Crystal record: Pt2Al9 (P21/c)

The starting structure is that of Rh2Al9 (P2_1/c), with Rh replaced by Pt.

Method
Structure relaxed by PBEsol in the program VASP. Relaxed separately: the machine-learned potential PET-OMat-S.

Computing times, on virtual CPUs of a shared server
Method | k-points | One run
PBEsol (VASP) | 5×5×4 | 3.5 min on 2 CPUs
PET-OMat-S | n/a | under 1 s on 1 CPU
One run is the wall time to compute the 22-atom cell from scratch, at fixed geometry with those k-points, plus any analysis of its bands, orbitals and charges, which differs between methods.

The density of states is a broadened average over interpolated bands, and can be 20% or more from the value at the Fermi level itself. The k-mesh alone can make changes of about 3% in the density of states, so its trend here is hardly resolved.

Structure
The crystal is monoclinic, P21/c (No. 14), with a = 6.383 Å, b = 6.363 Å, c = 8.892 Å, β = 96.8°. Its sites are Al 2d (1/2, 0, 1/2), 4e (0.301, 0.401, 0.460), 4e (0.096, 0.010, 0.226), 4e (0.115, 0.706, 0.003), 4e (0.603, 0.220, 0.230); Pt 4e (0.235, 0.372, 0.166).

Stability
At 0 K, PET-OMat-S finds it unstable, with imaginary vibration at the zone centre (down to 27i cm⁻¹).

Properties
Method | Formation energy (eV/atom) | Volume per atom (Å³) | Bulk modulus (GPa) | Density of states within 0.4 eV of E_F (states/eV per atom)
PBEsol | −0.484 | 16.30 | n/a | 0.27
PET-OMat-S | −0.476 | 16.73 | 110 | n/a

It has no band gap in PBEsol, and the states at the Fermi level are mainly Al p and Pt d. The force field EAM has no result, as it relaxes the parent to another structure.